Relaxed structures: Sc2In3GaN6

Biaxial strain was applied to Sc2In3GaN6 in the (001) plane. Positive strain is tensile. Indices refer to the conventional cell of the ordered crystal (Cm). The atoms and the rest of the lattice relaxed, so that the only stress is the imposed one.

Sc2In3GaN6 (Cm), relaxed in PBEsol (VASP):
{"group": "Cm", "cell": {"a": 10.116, "b": 4.566, "c": 6.371, "beta": 107.95}, "sites": [["Ga", "2a", 0.3361, 0, 0.1669], ["In", "2a", 0.0028, 0, 0.0006], ["In", "2a", 0.1649, 0.5, 0.3326], ["In", "2a", 0.4963, 0.5, 0.4994], ["N", "2a", 0.1739, 0, 0.836], ["N", "2a", 0.1781, 0, 0.3252], ["N", "2a", 0.327, 0.5, 0.6724], ["N", "2a", 0.3328, 0.5, 0.1642], ["N", "2a", 0.4917, 0, 0], ["N", "2a", 0.4935, 0, 0.4945], ["Sc", "2a", 0.1716, 0.5, 0.8413], ["Sc", "2a", 0.3314, 0, 0.6668]]}

Sc2In3GaN6 (Cm), -2.4% biaxial strain in the (001) plane, relaxed in PBEsol (VASP):
{"group": "Cm", "cell": {"a": 9.873, "b": 4.457, "c": 6.455, "beta": 106.64}, "sites": [["Ga", "2a", 0.3346, 0, 0.1628], ["In", "2a", 0.0026, 0, 0.9996], ["In", "2a", 0.165, 0.5, 0.3331], ["In", "2a", 0.4961, 0.5, 0.4979], ["N", "2a", 0.1735, 0, 0.8357], ["N", "2a", 0.1792, 0, 0.3252], ["N", "2a", 0.3273, 0.5, 0.6726], ["N", "2a", 0.3326, 0.5, 0.1636], ["N", "2a", 0.4905, 0, 0.0024], ["N", "2a", 0.4965, 0, 0.5], ["Sc", "2a", 0.1707, 0.5, 0.8418], ["Sc", "2a", 0.3313, 0, 0.6654]]}

Sc2In3GaN6 (Cm), -1.2% biaxial strain in the (001) plane, relaxed in PBEsol (VASP):
{"group": "Cm", "cell": {"a": 9.994, "b": 4.511, "c": 6.409, "beta": 107.24}, "sites": [["Ga", "2a", 0.3363, 0, 0.1666], ["In", "2a", 0.0029, 0, 0.0003], ["In", "2a", 0.1652, 0.5, 0.3331], ["In", "2a", 0.4964, 0.5, 0.4989], ["N", "2a", 0.1731, 0, 0.8348], ["N", "2a", 0.1786, 0, 0.3248], ["N", "2a", 0.3271, 0.5, 0.6724], ["N", "2a", 0.3326, 0.5, 0.1637], ["N", "2a", 0.4909, 0, 0.001], ["N", "2a", 0.4944, 0, 0.4958], ["Sc", "2a", 0.1713, 0.5, 0.842], ["Sc", "2a", 0.3313, 0, 0.6665]]}

Sc2In3GaN6 (Cm), +1.2% biaxial strain in the (001) plane, relaxed in PBEsol (VASP):
{"group": "Cm", "cell": {"a": 10.237, "b": 4.621, "c": 6.341, "beta": 108.79}, "sites": [["Ga", "2a", 0.1645, 0.5, 0.8331], ["In", "2a", 0.0037, 0, 0.5], ["In", "2a", 0.3354, 0, 0.6679], ["In", "2a", 0.4974, 0.5, 0.9991], ["N", "2a", 0.0071, 0.5, 0.0014], ["N", "2a", 0.0075, 0.5, 0.5071], ["N", "2a", 0.1671, 0, 0.8355], ["N", "2a", 0.173, 0, 0.3277], ["N", "2a", 0.3229, 0.5, 0.6741], ["N", "2a", 0.3249, 0.5, 0.1621], ["Sc", "2a", 0.1684, 0.5, 0.3328], ["Sc", "2a", 0.3281, 0, 0.1593]]}

Sc2In3GaN6 (Cm), +2.4% biaxial strain in the (001) plane, relaxed in PBEsol (VASP):
{"group": "Cm", "cell": {"a": 10.359, "b": 4.676, "c": 6.321, "beta": 109.82}, "sites": [["Ga", "2a", 0.166, 0.5, 0.832], ["In", "2a", 0.0035, 0, 0.4991], ["In", "2a", 0.3358, 0, 0.6686], ["In", "2a", 0.4979, 0.5, 0.9987], ["N", "2a", 0.0044, 0.5, 0.0045], ["N", "2a", 0.0091, 0.5, 0.5103], ["N", "2a", 0.167, 0, 0.8351], ["N", "2a", 0.173, 0, 0.328], ["N", "2a", 0.323, 0.5, 0.1597], ["N", "2a", 0.3244, 0.5, 0.673], ["Sc", "2a", 0.168, 0.5, 0.3317], ["Sc", "2a", 0.3278, 0, 0.1592]]}

Sc2In3GaN6 (Cm), +2.4% biaxial strain in the (001) plane, other dimensions held, relaxed in PBEsol (VASP):
{"group": "Cm", "cell": {"a": 10.359, "b": 4.676, "c": 6.386, "beta": 108.35}, "sites": [["Ga", "2a", 0.1629, 0.5, 0.8288], ["In", "2a", 0.005, 0, 0.5], ["In", "2a", 0.3357, 0, 0.6677], ["In", "2a", 0.4964, 0.5, 0.9984], ["N", "2a", 0.0078, 0.5, 0.001], ["N", "2a", 0.0082, 0.5, 0.5084], ["N", "2a", 0.1671, 0, 0.8358], ["N", "2a", 0.1735, 0, 0.3273], ["N", "2a", 0.3212, 0.5, 0.6763], ["N", "2a", 0.327, 0.5, 0.1671], ["Sc", "2a", 0.1688, 0.5, 0.3311], ["Sc", "2a", 0.3264, 0, 0.1582]]}
